Relaxed structures: Ga2NP

A uniaxial stress strained Ga2NP along [100]. Positive strain is tensile. Indices refer to the conventional cell of the ordered crystal (P-4m2). The atoms and the rest of the lattice relaxed, so that the only stress is the imposed one.

Ga2NP (P-4m2), -1.2% uniaxial strain along [100], relaxed in PBE (Quantum ESPRESSO):
{"group": "Pmm2", "cell": {"a": 3.526, "b": 3.571, "c": 5.05}, "sites": [["Ga", "1a", 0, 0, 0.041], ["Ga", "1d", 0.5, 0.5, 0.4574], ["N", "1c", 0.5, 0, 0.2504], ["P", "1b", 0, 0.5, 0.7511]]}

Ga2NP (P-4m2), -2.4% uniaxial strain along [100], relaxed in PBE (Quantum ESPRESSO):
{"group": "Pmm2", "cell": {"a": 3.483, "b": 3.571, "c": 5.078}, "sites": [["Ga", "1a", 0, 0, 0.04], ["Ga", "1d", 0.5, 0.5, 0.4569], ["N", "1c", 0.5, 0, 0.2509], ["P", "1b", 0, 0.5, 0.7522]]}

Ga2NP (P-4m2), -3.6% uniaxial strain along [100], relaxed in PBE (Quantum ESPRESSO):
{"group": "Pmm2", "cell": {"a": 3.44, "b": 3.571, "c": 5.106}, "sites": [["Ga", "1a", 0, 0, 0.0391], ["Ga", "1d", 0.5, 0.5, 0.4563], ["N", "1c", 0.5, 0, 0.2514], ["P", "1b", 0, 0.5, 0.7532]]}

Ga2NP (P-4m2), -3.6% uniaxial strain along [100], other dimensions held, relaxed in PBE (Quantum ESPRESSO):
{"group": "Pmm2", "cell": {"a": 3.44, "b": 3.569, "c": 5.023}, "sites": [["Ga", "1a", 0, 0, 0.0397], ["Ga", "1d", 0.5, 0.5, 0.4553], ["N", "1c", 0.5, 0, 0.2517], ["P", "1b", 0, 0.5, 0.7533]]}
